Relaxed structures from a DFT study of Si on O's site in Y2O3 (Ia-3)

They can include metastable forms and reference structures, such as a clean host or a free molecule. Learned potentials proposed many of the starting structures, and made any amorphous part.

A periodic cell (O47SiY32, charge +5, net moment 1 μB), relaxed in HSE06:
80
Lattice="0 0 -10.6087 0 10.6087 0 10.6087 0 0" pbc="T T T"
Y 5.306 0.042 -10.551
Y 5.376 5.337 -10.583
Y 7.981 7.652 -10.581
Y 7.91 2.382 -10.548
Y 2.77 3.108 -10.528
Y 0.027 5.33 -10.526
Y 2.82 8.237 -10.446
Y 10.601 0.033 -10.258
O 3.795 1.405 -9.563
O 6.843 3.947 -9.545
O 1.516 6.705 -9.539
O 9.15 9.287 -9.49
O 9.536 1.558 -9.209
O 1.095 3.827 -9.201
O 6.397 6.823 -9.21
O 4.302 9.134 -9.183
O 6.684 1.079 -9.104
O 3.972 4.297 -9.104
O 9.257 6.378 -9.099
O 1.425 9.548 -9.106
Y 5.356 2.71 -8.287
Y 0.013 7.907 -8.257
Y 3.056 0.022 -7.933
Y 8.24 0.035 -7.899
Y 2.352 5.331 -7.932
Y 7.647 5.326 -7.936
Y 0.023 2.715 -7.583
Y 5.341 7.945 -7.593
O 9.255 4.262 -6.782
O 3.973 6.355 -6.783
O 6.693 9.568 -6.769
O 1.453 1.089 -6.719
O 4.319 1.525 -6.716
O 6.388 3.83 -6.666
O 1.086 6.813 -6.671
O 9.545 9.087 -6.63
O 9.183 1.353 -6.324
O 1.519 3.947 -6.334
O 6.842 6.708 -6.327
O 3.831 9.256 -6.326
Y 0.09 10.527 -5.528
Y 5.336 0.019 -5.356
Y 2.847 2.433 -5.444
Y 0.023 5.329 -5.36
Y 7.974 3.002 -5.297
Y 5.362 5.33 -5.291
Y 2.726 7.583 -5.314
Y 7.903 8.271 -5.323
O 6.753 1.405 -4.251
O 3.874 3.957 -4.258
O 9.159 6.772 -4.226
O 1.513 9.175 -4.242
O 3.874 1.119 -3.89
O 9.614 3.886 -3.931
O 4.302 6.806 -3.895
O 6.365 9.145 -3.908
O 6.733 4.28 -3.798
O 1.426 6.276 -3.813
O 9.353 9.767 -3.57
O 0.599 1.067 -3.487
Y 5.328 2.732 -2.988
Y 0.07 7.739 -3.025
Y 2.572 10.476 -2.811
Y 7.36 0.024 -2.632
Si 10.295 0.049 -2.592
Y 3.076 5.318 -2.632
Y 8.276 5.359 -2.641
Y 10.601 2.979 -2.309
Y 5.331 7.916 -2.273
O 0.6 9.674 -1.662
O 9.371 0.954 -1.605
O 6.74 6.393 -1.46
O 6.374 1.517 -1.354
O 4.319 3.858 -1.355
O 1.442 4.271 -1.44
O 3.853 9.505 -1.435
O 9.656 6.813 -1.347
O 9.13 3.925 -1.056
O 3.862 6.694 -0.997
O 6.748 9.257 -1.008

A periodic cell (O47SiY32, charge +4), relaxed in HSE06:
80
Lattice="0 0 -10.6087 0 10.6087 0 10.6087 0 0" pbc="T T T"
Y 5.298 0.028 -10.567
Y 7.907 2.352 -10.59
Y 0.022 5.325 -10.556
Y 2.817 8.227 -10.464
Y 0.072 0.114 -10.393
O 3.81 1.389 -9.57
O 6.844 3.936 -9.582
O 1.51 6.707 -9.566
O 9.171 9.296 -9.548
O 9.543 1.563 -9.254
O 1.079 3.817 -9.234
O 6.39 6.815 -9.241
O 4.301 9.119 -9.203
O 1.438 9.568 -9.165
O 6.689 1.063 -9.142
O 3.965 4.283 -9.131
O 9.249 6.384 -9.126
Y 5.349 2.703 -8.331
Y 0.007 7.934 -8.312
Y 3.049 0.015 -7.962
Y 8.263 0.02 -7.962
Y 2.351 5.328 -7.97
Y 7.646 5.32 -7.965
Y 0.012 2.71 -7.61
Y 5.345 7.941 -7.612
O 9.249 4.255 -6.801
O 3.966 6.36 -6.8
O 6.691 9.577 -6.787
O 1.449 1.09 -6.721
O 4.328 1.514 -6.743
O 6.383 3.828 -6.692
O 1.077 6.824 -6.7
O 9.55 9.087 -6.663
O 9.178 1.346 -6.363
O 1.521 3.948 -6.375
O 6.843 6.709 -6.355
O 3.822 9.25 -6.37
Y 2.865 2.445 -5.498
Y 0.076 10.516 -5.534
Y 0.027 5.316 -5.372
Y 5.299 10.607 -5.361
Y 7.983 2.98 -5.312
Y 5.366 5.339 -5.314
Y 2.704 7.61 -5.326
Y 7.906 8.283 -5.335
O 6.714 1.393 -4.279
O 3.871 3.97 -4.294
O 9.138 6.73 -4.262
O 1.502 9.253 -4.248
O 3.786 1.142 -3.892
O 9.661 3.817 -3.947
O 1.423 6.312 -3.851
O 4.292 6.808 -3.925
O 6.33 9.131 -3.936
O 6.739 4.259 -3.824
O 9.268 9.701 -3.641
Y 0.031 7.757 -3.053
Y 5.306 2.727 -3.022
Y 2.455 0.003 -2.654
Y 7.341 0.01 -2.654
Si 10.27 0.076 -2.724
Y 3.056 5.328 -2.663
Y 8.298 5.317 -2.659
Y 0.044 2.883 -2.255
Y 5.31 7.913 -2.296
O 9.274 0.905 -1.66
O 0.461 9.584 -1.723
O 1.417 4.348 -1.476
O 6.733 6.372 -1.501
O 6.329 1.507 -1.383
O 4.292 3.848 -1.399
O 9.632 6.779 -1.385
O 3.82 9.514 -1.442
O 1.508 1.446 -1.146
O 9.154 3.885 -1.066
O 3.857 6.69 -1.025
O 6.72 9.241 -1.034
Y 2.706 3.041 -0.006
Y 5.358 5.316 -0.004
Y 7.987 7.655 -0.01

A periodic cell (O47SiY32, charge +3, net moment 1 μB), relaxed in HSE06:
80
Lattice="0 0 -10.6087 0 10.6087 0 10.6087 0 0" pbc="T T T"
Y 5.282 0.033 -10.572
Y 7.921 2.349 -10.601
Y 0.011 5.305 -10.572
Y 2.79 8.249 -10.494
Y 0.076 0.123 -10.373
O 3.805 1.396 -9.569
O 6.842 3.936 -9.592
O 1.498 6.712 -9.575
O 9.161 9.294 -9.529
O 9.537 1.571 -9.239
O 1.079 3.822 -9.238
O 6.391 6.816 -9.247
O 4.291 9.114 -9.219
O 1.435 9.559 -9.157
O 6.683 1.061 -9.138
O 3.966 4.288 -9.14
O 9.246 6.389 -9.13
Y 5.335 2.697 -8.32
Y 0.007 7.941 -8.299
Y 3.051 0.023 -7.951
Y 2.356 5.337 -7.981
Y 7.646 5.322 -7.973
Y 8.27 0.028 -7.948
Y 0.024 2.715 -7.612
Y 5.348 7.951 -7.62
O 1.438 1.087 -6.783
O 9.258 4.269 -6.81
O 3.969 6.372 -6.808
O 6.707 9.569 -6.794
O 4.32 1.498 -6.736
O 6.386 3.836 -6.703
O 1.078 6.821 -6.697
O 9.579 9.123 -6.633
O 9.176 1.369 -6.357
O 1.539 3.961 -6.404
O 6.851 6.714 -6.362
O 3.832 9.246 -6.37
Y 0.092 10.591 -5.483
Y 5.307 0.016 -5.364
Y 2.812 2.459 -5.43
Y 0.045 5.29 -5.36
Y 7.984 2.996 -5.318
Y 5.365 5.341 -5.322
Y 2.702 7.618 -5.328
Y 7.925 8.287 -5.328
O 6.764 1.394 -4.283
O 3.903 3.968 -4.306
O 9.151 6.721 -4.271
O 1.501 9.26 -4.248
O 9.604 3.836 -3.95
O 3.924 1.097 -3.878
O 1.431 6.31 -3.855
O 4.284 6.804 -3.93
O 6.333 9.118 -3.939
O 6.733 4.272 -3.833
O 9.239 9.64 -3.589
Y 0.036 7.747 -3.05
Y 5.323 2.72 -3.03
Y 7.328 0.001 -2.651
Si 10.242 0.027 -2.669
Y 2.425 0.091 -2.703
Y 3.048 5.293 -2.68
Y 8.305 5.301 -2.661
Y 0.108 2.846 -2.343
Y 5.285 7.92 -2.3
O 0.456 9.538 -1.673
O 9.243 0.854 -1.604
O 1.417 4.349 -1.465
O 6.723 6.376 -1.507
O 3.79 9.543 -1.465
O 6.33 1.508 -1.38
O 4.298 3.84 -1.403
O 9.623 6.769 -1.389
O 1.487 1.438 -1.095
O 9.169 3.866 -1.088
O 3.838 6.689 -1.035
O 6.698 9.236 -1.028
Y 2.698 3.045 -0.01
Y 5.352 5.32 -0.013
Y 7.985 7.658 -0.015

A periodic cell (O47SiY32, charge +2), relaxed in HSE06:
80
Lattice="0 0 -10.6087 0 10.6087 0 10.6087 0 0" pbc="T T T"
Y 7.945 2.275 -10.605
Y 0.023 10.569 -10.603
Y 2.714 3.005 -10.548
Y 0.01 5.339 -10.529
O 3.831 1.366 -9.558
O 6.813 3.903 -9.572
O 9.179 9.176 -9.63
O 1.546 6.682 -9.539
O 9.591 1.467 -9.291
O 6.674 1.017 -9.183
O 6.356 6.77 -9.239
O 4.268 9.1 -9.238
O 1.091 3.82 -9.059
O 3.955 4.265 -9.101
O 9.248 6.351 -9.078
O 1.402 9.558 -9.113
Y 5.362 2.633 -8.33
Y 0.017 7.966 -8.325
Y 8.203 10.491 -8.078
Y 7.609 5.288 -7.961
Y 2.363 5.371 -8.014
Y 3.02 10.582 -7.961
Y 10.501 2.564 -7.598
Y 5.298 7.914 -7.626
O 9.222 4.263 -6.761
O 3.935 6.314 -6.757
O 6.659 9.492 -6.814
O 1.416 1.062 -6.719
O 4.366 1.436 -6.723
O 6.356 3.787 -6.682
O 1.1 6.771 -6.707
O 9.545 9.035 -6.711
O 8.848 1.233 -6.604
O 6.817 6.66 -6.357
O 3.824 9.208 -6.352
O 1.204 3.711 -5.791
Y 7.949 2.883 -5.375
Y 10.511 5.551 -5.364
Y 10.49 10.55 -5.433
Y 2.948 2.296 -5.346
Y 5.38 5.312 -5.278
Y 2.687 7.629 -5.278
Y 7.918 8.288 -5.308
Y 5.354 10.544 -5.317
Si 0.236 2.704 -4.73
O 6.793 1.342 -4.253
O 3.917 3.923 -4.282
O 1.474 9.347 -4.263
O 9.073 6.701 -4.205
O 9.835 3.827 -3.871
O 4.262 6.777 -3.912
O 6.356 9.094 -3.92
O 9.228 9.572 -3.853
O 3.908 1.041 -3.838
O 6.805 4.205 -3.811
O 1.357 6.417 -3.823
Y 5.369 2.652 -2.977
Y 0.003 8.005 -2.966
Y 2.983 5.28 -2.661
Y 8.324 5.314 -2.599
Y 2.388 10.55 -2.606
Y 7.633 10.594 -2.648
Y 5.331 7.921 -2.307
Y 0.042 2.701 -1.99
O 9.258 1.034 -1.481
O 6.716 6.318 -1.502
O 3.942 9.536 -1.516
O 6.365 1.466 -1.391
O 4.27 3.798 -1.381
O 1.097 9.111 -1.378
O 1.416 4.3 -1.334
O 9.599 6.79 -1.349
O 1.545 1.371 -1.077
O 3.83 6.659 -1.057
O 9.137 3.944 -0.983
O 6.806 9.205 -1.041
Y 5.326 5.289 -0.016
Y 7.964 7.59 -0.001
Y 2.692 8.279 -0.006
Y 5.307 10.59 -0.019

A periodic cell (O47SiY32, charge +1, net moment 1 μB), relaxed in HSE06:
80
Lattice="0 0 -10.6087 0 10.6087 0 10.6087 0 0" pbc="T T T"
Y 7.921 2.274 -10.577
Y 2.705 3.018 -10.565
Y 0.001 10.557 -10.58
Y 0.013 5.357 -10.539
O 3.82 1.373 -9.562
O 6.795 3.91 -9.554
O 1.5 6.706 -9.554
O 9.15 9.181 -9.613
O 9.586 1.475 -9.265
O 4.26 9.105 -9.252
O 6.652 1.02 -9.168
O 1.045 3.801 -9.217
O 6.359 6.776 -9.245
O 3.956 4.261 -9.125
O 9.231 6.354 -9.092
O 1.388 9.556 -9.106
Y 5.333 2.643 -8.325
Y 0.006 7.948 -8.316
Y 8.207 10.521 -8.052
Y 2.362 5.332 -7.985
Y 7.62 5.289 -7.956
Y 3.012 10.587 -7.964
Y 10.595 2.619 -7.572
Y 5.299 7.931 -7.635
O 9.24 4.258 -6.753
O 3.945 6.353 -6.775
O 6.649 9.51 -6.799
O 1.41 1.015 -6.731
O 4.325 1.466 -6.722
O 6.356 3.787 -6.685
O 1.071 6.834 -6.681
O 9.499 9.037 -6.725
O 8.896 1.252 -6.568
O 1.614 3.998 -6.434
O 6.802 6.659 -6.37
O 3.817 9.221 -6.363
Y 10.484 10.493 -5.457
Y 2.831 2.411 -5.432
Y 7.94 2.895 -5.374
Y 0.069 5.378 -5.374
Y 5.356 5.316 -5.293
Y 2.687 7.634 -5.297
Y 7.918 8.252 -5.306
Y 5.308 10.57 -5.311
Si 0.12 2.489 -4.496
O 6.767 1.349 -4.263
O 3.899 3.943 -4.276
O 9.137 6.625 -4.269
O 1.466 9.324 -4.273
O 3.843 1.075 -3.862
O 4.272 6.79 -3.92
O 6.345 9.102 -3.925
O 9.212 9.516 -3.856
O 9.715 3.715 -3.787
O 6.771 4.215 -3.828
O 1.396 6.38 -3.827
Y 5.325 2.647 -3.005
Y 0.002 7.96 -3.001
Y 2.997 5.283 -2.659
Y 7.634 10.604 -2.661
Y 8.316 5.305 -2.626
Y 2.345 10.573 -2.62
Y 5.317 7.937 -2.311
Y 0.003 2.702 -1.867
O 6.705 6.33 -1.519
O 3.916 9.557 -1.529
O 9.214 1.016 -1.421
O 6.343 1.472 -1.398
O 4.277 3.808 -1.39
O 1.414 4.327 -1.372
O 9.573 6.799 -1.382
O 1.07 9.103 -1.388
O 3.829 6.673 -1.05
O 6.793 9.217 -1.051
O 1.533 1.358 -1.038
O 9.077 3.973 -0.944
Y 5.328 5.295 -0.017
Y 7.956 7.596 -0.014
Y 2.665 8.282 -0.007
Y 5.29 10.6 -0.03

A periodic cell (O47SiY32), relaxed in HSE06:
80
Lattice="0 0 -10.6087 0 10.6087 0 10.6087 0 0" pbc="T T T"
Y 7.924 2.269 -10.555
Y 2.694 3.017 -10.57
Y 0 10.552 -10.563
Y 0.005 5.345 -10.542
O 3.815 1.373 -9.557
O 1.478 6.725 -9.583
O 9.146 9.175 -9.598
O 6.797 3.908 -9.541
O 4.264 9.103 -9.251
O 6.647 1.014 -9.153
O 9.592 1.471 -9.242
O 1.04 3.801 -9.245
O 6.362 6.776 -9.244
O 3.972 4.262 -9.145
O 9.227 6.355 -9.088
O 1.391 9.548 -9.093
Y 5.33 2.644 -8.306
Y 0.005 7.934 -8.286
Y 2.394 5.373 -8.03
Y 8.219 10.524 -8.032
Y 7.633 5.278 -7.941
Y 3.013 10.589 -7.947
Y 0.018 2.627 -7.554
Y 5.311 7.936 -7.63
O 9.261 4.264 -6.761
O 3.966 6.363 -6.781
O 6.652 9.514 -6.789
O 1.41 0.997 -6.732
O 4.32 1.459 -6.716
O 6.373 3.781 -6.671
O 1.084 6.81 -6.674
O 9.493 9.043 -6.712
O 8.912 1.263 -6.558
O 1.732 4.005 -6.568
O 6.81 6.657 -6.369
O 3.82 9.217 -6.356
Y 2.781 2.454 -5.429
Y 10.478 10.526 -5.413
Y 8 2.892 -5.326
Y 0.141 5.236 -5.326
Y 5.365 5.308 -5.291
Y 2.68 7.623 -5.3
Y 7.937 8.236 -5.294
Y 5.301 10.58 -5.303
Si 0.156 2.495 -4.447
O 6.772 1.348 -4.255
O 3.904 3.948 -4.277
O 9.16 6.61 -4.278
O 1.469 9.31 -4.274
O 3.844 1.073 -3.852
O 4.278 6.788 -3.918
O 6.345 9.1 -3.918
O 6.753 4.221 -3.816
O 1.418 6.37 -3.816
O 9.203 9.484 -3.836
O 9.643 3.743 -3.746
Y 5.321 2.641 -3.012
Y 0.005 7.938 -3.013
Y 2.994 5.266 -2.657
Y 7.648 10.606 -2.658
Y 8.326 5.296 -2.641
Y 2.318 10.592 -2.634
Y 5.313 7.94 -2.309
Y 10.586 2.68 -1.874
O 6.704 6.338 -1.521
O 3.907 9.567 -1.532
O 9.191 0.994 -1.371
O 6.341 1.477 -1.391
O 4.28 3.801 -1.392
O 1.41 4.329 -1.371
O 9.572 6.798 -1.383
O 1.061 9.105 -1.389
O 1.524 1.354 -1.021
O 3.828 6.672 -1.041
O 6.79 9.22 -1.043
O 9.057 3.971 -0.925
Y 5.342 5.289 -0.024
Y 7.96 7.593 -0.014
Y 2.658 8.293 -0.013
Y 5.285 10.606 -0.03

A periodic cell (O47SiY32, charge -1, net moment 1 μB), relaxed in HSE06:
80
Lattice="0 0 -10.6087 0 10.6087 0 10.6087 0 0" pbc="T T T"
Y 7.907 2.276 -10.553
Y 2.68 3.023 -10.568
Y 10.608 10.565 -10.567
Y 10.603 5.367 -10.538
O 3.823 1.377 -9.576
O 1.479 6.727 -9.583
O 9.142 9.187 -9.594
O 6.781 3.912 -9.53
O 4.274 9.086 -9.278
O 6.643 1.014 -9.153
O 9.573 1.483 -9.245
O 1.024 3.815 -9.248
O 6.361 6.769 -9.239
O 3.96 4.262 -9.141
O 9.222 6.368 -9.076
O 1.399 9.527 -9.128
Y 5.325 2.644 -8.295
Y 0.011 7.943 -8.278
Y 2.374 5.367 -8.016
Y 8.233 10.542 -8.02
Y 3.028 10.58 -7.98
Y 7.638 5.271 -7.925
Y 0.023 2.624 -7.568
Y 5.314 7.933 -7.63
O 1.403 0.98 -6.908
O 3.966 6.357 -6.794
O 6.66 9.515 -6.801
O 4.327 1.43 -6.73
O 6.385 3.776 -6.667
O 9.269 4.257 -6.747
O 1.083 6.799 -6.672
O 9.506 9.059 -6.722
O 1.706 3.991 -6.568
O 8.935 1.283 -6.547
O 6.81 6.657 -6.367
O 3.824 9.205 -6.366
Y 2.739 2.402 -5.435
Y 10.532 10.573 -5.413
Y 8.054 2.897 -5.275
Y 0.147 5.178 -5.273
Y 5.355 5.287 -5.299
Y 2.673 7.613 -5.304
Y 7.96 8.249 -5.306
Y 5.307 10.58 -5.308
O 6.779 1.35 -4.258
Si 0.271 2.411 -4.35
O 3.901 3.929 -4.29
O 9.16 6.638 -4.276
O 1.476 9.273 -4.283
O 3.889 1.055 -3.85
O 4.276 6.776 -3.926
O 6.356 9.097 -3.927
O 6.723 4.238 -3.807
O 1.419 6.373 -3.809
O 9.214 9.496 -3.847
O 9.558 3.824 -3.743
Y 5.316 2.639 -3.024
Y 0.004 7.948 -3.027
Y 2.279 0.032 -2.681
Y 7.667 0.01 -2.672
Y 2.978 5.237 -2.678
Y 8.307 5.321 -2.647
Y 5.298 7.948 -2.322
Y 10.552 2.721 -1.85
O 3.895 9.578 -1.55
O 6.679 6.361 -1.505
O 9.175 1.003 -1.353
O 6.339 1.482 -1.395
O 4.271 3.795 -1.392
O 9.561 6.823 -1.376
O 1.046 9.131 -1.407
O 1.403 4.356 -1.346
O 3.816 6.668 -1.056
O 6.79 9.228 -1.053
O 1.503 1.376 -1.007
O 9.016 4.009 -0.9
Y 5.282 0 -0.051
Y 5.327 5.295 -0.024
Y 7.95 7.606 -0.008
Y 2.647 8.299 -0.044

A periodic cell (O47SiY32, charge -2), relaxed in HSE06:
80
Lattice="0 0 -10.6087 0 10.6087 0 10.6087 0 0" pbc="T T T"
Y 7.913 2.289 -10.555
Y 2.639 3.02 -10.568
Y 7.935 7.623 -10.588
Y 0.005 10.605 -10.584
Y 10.583 5.367 -10.536
O 3.83 1.376 -9.598
O 1.476 6.721 -9.59
O 9.137 9.209 -9.595
O 6.771 3.917 -9.519
O 4.289 9.064 -9.294
O 6.652 1.017 -9.155
O 9.557 1.495 -9.231
O 1.007 3.829 -9.227
O 6.361 6.753 -9.211
O 1.406 9.513 -9.16
O 3.938 4.254 -9.122
O 9.216 6.369 -9.059
Y 5.336 2.643 -8.307
Y 0.018 7.938 -8.29
Y 2.339 5.36 -7.995
Y 3.057 10.555 -8.011
Y 8.25 10.562 -8.007
Y 7.65 5.251 -7.898
Y 5.317 7.918 -7.62
Y 0.042 2.601 -7.549
O 1.424 0.948 -7.04
O 4.387 1.374 -6.77
O 3.966 6.337 -6.798
O 9.496 9.036 -6.754
O 6.67 9.506 -6.813
O 6.394 3.763 -6.656
O 9.283 4.226 -6.703
O 1.08 6.794 -6.672
O 8.982 1.278 -6.504
O 1.687 3.978 -6.533
O 6.817 6.647 -6.358
O 3.833 9.182 -6.365
Y 2.84 2.397 -5.509
Y 10.597 10.513 -5.463
Y 5.363 5.272 -5.292
Y 2.665 7.582 -5.305
Y 7.979 8.249 -5.311
Y 5.331 10.564 -5.305
Y 8.127 2.901 -5.188
Y 0.133 5.067 -5.158
Si 0.593 2.121 -4.283
O 3.913 3.922 -4.298
O 9.156 6.684 -4.258
O 1.489 9.219 -4.297
O 6.811 1.345 -4.24
O 3.959 1.032 -3.866
O 4.276 6.764 -3.923
O 6.37 9.079 -3.927
O 9.224 9.5 -3.865
O 6.666 4.258 -3.773
O 1.417 6.348 -3.792
O 9.393 3.986 -3.694
Y 5.322 2.633 -3.017
Y 0.008 7.953 -3.032
Y 7.687 0.004 -2.672
Y 2.245 0.095 -2.74
Y 2.975 5.212 -2.677
Y 8.249 5.395 -2.624
Y 5.273 7.961 -2.32
Y 10.489 2.795 -1.945
O 3.898 9.584 -1.546
O 9.162 1.037 -1.359
O 6.344 1.486 -1.389
O 4.256 3.787 -1.378
O 6.623 6.403 -1.45
O 9.543 6.863 -1.351
O 1.033 9.163 -1.423
O 1.38 4.376 -1.339
O 3.79 6.663 -1.059
O 6.795 9.238 -1.055
O 1.46 1.42 -1
O 8.977 4.051 -0.876
Y 5.285 0.003 -0.067
Y 2.631 8.312 -0.07
Y 5.298 5.304 0

A periodic cell (O47SiY32, charge +6), relaxed in DD-RSH-CAM:
80
Lattice="0 0 -10.6087 0 10.6087 0 10.6087 0 0" pbc="T T T"
Y 5.313 0.033 -10.558
Y 5.385 5.355 -10.589
Y 7.964 7.635 -10.574
Y 7.905 2.397 -10.535
Y 2.821 3.186 -10.479
Y 0.014 5.325 -10.522
Y 2.817 8.235 -10.445
Y 10.519 10.562 -10.208
O 3.718 1.385 -9.639
O 6.832 3.949 -9.54
O 1.502 6.701 -9.541
O 9.109 9.257 -9.452
O 9.538 1.539 -9.204
O 1.099 3.828 -9.2
O 6.395 6.82 -9.208
O 4.288 9.143 -9.181
O 6.669 1.091 -9.107
O 3.981 4.313 -9.096
O 9.255 6.365 -9.111
O 1.403 9.535 -9.099
Y 5.361 2.716 -8.282
Y 0.001 7.882 -8.239
Y 3.044 0.011 -7.928
Y 8.215 0.045 -7.876
Y 2.338 5.335 -7.922
Y 7.638 5.326 -7.94
Y 0.02 2.717 -7.575
Y 5.327 7.943 -7.596
O 9.246 4.261 -6.787
O 3.961 6.356 -6.783
O 6.685 9.559 -6.772
O 1.448 1.085 -6.693
O 4.309 1.515 -6.745
O 6.374 3.836 -6.677
O 1.081 6.795 -6.678
O 9.537 9.105 -6.621
O 9.18 1.361 -6.318
O 1.504 3.945 -6.33
O 6.821 6.705 -6.336
O 3.828 9.256 -6.305
Y 2.857 2.44 -5.457
Y 0.065 10.536 -5.52
Y 5.355 0.03 -5.372
Y 0.01 5.337 -5.372
Y 7.952 3.018 -5.317
Y 5.349 5.33 -5.293
Y 2.723 7.552 -5.333
Y 7.882 8.256 -5.346
O 3.882 3.949 -4.25
O 1.485 9.134 -4.28
O 6.763 1.41 -4.247
O 9.156 6.799 -4.222
O 9.569 3.92 -3.958
O 3.886 1.121 -3.907
O 4.284 6.805 -3.887
O 6.387 9.161 -3.906
O 6.727 4.288 -3.812
O 1.409 6.262 -3.798
O 9.431 9.833 -3.515
O 0.729 1.084 -3.376
Y 5.348 2.735 -2.992
Y 0.06 7.739 -3.031
Y 2.638 10.35 -2.952
Y 8.252 5.387 -2.655
Y 7.389 0.024 -2.638
Y 3.078 5.307 -2.639
Si 10.378 0.08 -2.546
Y 10.527 3.023 -2.371
Y 5.341 7.915 -2.272
O 9.475 0.986 -1.564
O 0.709 9.749 -1.629
O 6.738 6.403 -1.453
O 6.407 1.509 -1.357
O 4.331 3.866 -1.355
O 1.452 4.142 -1.444
O 3.853 9.503 -1.443
O 9.661 6.816 -1.348
O 9.11 3.942 -1.075
O 3.86 6.696 -1.002
O 6.758 9.261 -1.018

A periodic cell (O47SiY32, charge +5, net moment 1 μB), relaxed in DD-RSH-CAM:
80
Lattice="0 0 -10.6087 0 10.6087 0 10.6087 0 0" pbc="T T T"
Y 5.379 5.339 -10.583
Y 7.976 7.643 -10.578
Y 5.308 0.041 -10.55
Y 7.91 2.382 -10.543
Y 2.78 3.123 -10.52
Y 0.026 5.331 -10.523
Y 2.834 8.231 -10.433
Y 10.591 0.015 -10.257
O 3.809 1.413 -9.559
O 6.84 3.943 -9.541
O 1.511 6.708 -9.534
O 9.149 9.276 -9.481
O 9.538 1.545 -9.21
O 1.102 3.839 -9.196
O 6.4 6.816 -9.206
O 4.304 9.142 -9.179
O 6.689 1.081 -9.113
O 3.976 4.299 -9.106
O 9.256 6.379 -9.104
O 1.426 9.543 -9.112
Y 5.359 2.708 -8.289
Y 0.011 7.903 -8.253
Y 3.06 0.021 -7.936
Y 8.241 0.036 -7.898
Y 2.352 5.333 -7.928
Y 7.645 5.325 -7.935
Y 0.022 2.719 -7.585
Y 5.34 7.945 -7.588
O 9.255 4.261 -6.776
O 3.972 6.36 -6.775
O 6.696 9.566 -6.765
O 1.456 1.091 -6.713
O 4.32 1.518 -6.722
O 6.392 3.838 -6.668
O 1.089 6.806 -6.674
O 9.546 9.099 -6.628
O 9.189 1.359 -6.331
O 1.514 3.944 -6.336
O 6.835 6.711 -6.33
O 3.836 9.253 -6.332
Y 2.858 2.437 -5.457
Y 0.086 10.536 -5.525
Y 5.335 0.017 -5.358
Y 0.025 5.33 -5.359
Y 7.972 3.008 -5.301
Y 5.362 5.331 -5.29
Y 2.727 7.578 -5.315
Y 7.9 8.271 -5.33
O 3.883 3.952 -4.256
O 6.745 1.409 -4.248
O 9.161 6.778 -4.226
O 1.51 9.172 -4.244
O 3.862 1.118 -3.901
O 9.613 3.892 -3.927
O 4.298 6.8 -3.888
O 6.368 9.15 -3.907
O 6.739 4.277 -3.803
O 1.427 6.283 -3.813
O 9.353 9.78 -3.565
O 0.583 1.054 -3.472
Y 5.329 2.734 -2.993
Y 0.063 7.742 -3.033
Y 2.568 10.47 -2.818
Y 7.353 0.024 -2.634
Si 10.281 0.05 -2.59
Y 3.079 5.317 -2.634
Y 8.281 5.361 -2.643
Y 10.596 2.982 -2.308
Y 5.334 7.913 -2.269
O 0.582 9.685 -1.678
O 9.37 0.947 -1.608
O 6.746 6.393 -1.454
O 6.376 1.513 -1.355
O 4.319 3.866 -1.359
O 1.443 4.267 -1.434
O 9.655 6.806 -1.353
O 3.843 9.495 -1.434
O 9.135 3.92 -1.058
O 3.871 6.695 -0.997
O 6.744 9.255 -1.013

A periodic cell (O47SiY32, charge +4), relaxed in DD-RSH-CAM:
80
Lattice="0 0 -10.6087 0 10.6087 0 10.6087 0 0" pbc="T T T"
Y 5.301 0.03 -10.562
Y 7.905 2.351 -10.585
Y 0.025 5.328 -10.557
Y 2.836 8.219 -10.451
Y 0.069 0.104 -10.4
O 3.818 1.393 -9.566
O 6.837 3.929 -9.577
O 1.507 6.708 -9.56
O 9.177 9.288 -9.544
O 9.543 1.552 -9.258
O 1.081 3.826 -9.229
O 6.39 6.805 -9.236
O 4.307 9.126 -9.196
O 1.445 9.563 -9.176
O 6.692 1.069 -9.145
O 3.963 4.279 -9.136
O 9.248 6.386 -9.131
Y 5.345 2.704 -8.328
Y 0.008 7.93 -8.315
Y 3.057 0.015 -7.963
Y 8.265 0.017 -7.965
Y 2.351 5.325 -7.968
Y 7.64 5.321 -7.964
Y 0.011 2.711 -7.612
Y 5.342 7.94 -7.608
O 9.247 4.254 -6.794
O 3.963 6.363 -6.794
O 6.694 9.572 -6.782
O 1.451 1.09 -6.726
O 4.324 1.509 -6.743
O 6.389 3.836 -6.694
O 1.079 6.815 -6.703
O 9.547 9.091 -6.669
O 9.184 1.349 -6.374
O 1.514 3.943 -6.375
O 6.835 6.714 -6.356
O 3.828 9.245 -6.371
Y 2.867 2.442 -5.5
Y 0.078 10.513 -5.546
Y 0.028 5.316 -5.368
Y 5.301 10.605 -5.364
Y 7.982 2.985 -5.314
Y 5.362 5.335 -5.315
Y 2.704 7.603 -5.327
Y 7.904 8.285 -5.34
O 6.708 1.395 -4.276
O 3.878 3.963 -4.294
O 9.143 6.741 -4.26
O 1.497 9.246 -4.252
O 3.782 1.143 -3.895
O 9.656 3.829 -3.939
O 1.426 6.317 -3.851
O 4.29 6.801 -3.917
O 6.332 9.135 -3.934
O 6.745 4.26 -3.829
O 9.268 9.716 -3.643
Y 0.031 7.763 -3.056
Y 5.309 2.73 -3.027
Y 2.45 0.004 -2.654
Y 7.334 0.01 -2.654
Si 10.248 0.076 -2.726
Y 3.061 5.326 -2.662
Y 8.307 5.318 -2.659
Y 5.314 7.909 -2.289
Y 0.041 2.89 -2.244
O 9.274 0.902 -1.674
O 0.445 9.609 -1.748
O 1.422 4.347 -1.469
O 6.74 6.372 -1.493
O 6.332 1.502 -1.382
O 4.291 3.851 -1.404
O 9.63 6.778 -1.386
O 3.809 9.509 -1.434
O 1.503 1.451 -1.142
O 9.155 3.884 -1.061
O 3.868 6.69 -1.026
O 6.713 9.239 -1.037
Y 2.707 3.045 -0.004
Y 5.357 5.313 -0.003
Y 7.981 7.649 -0.004
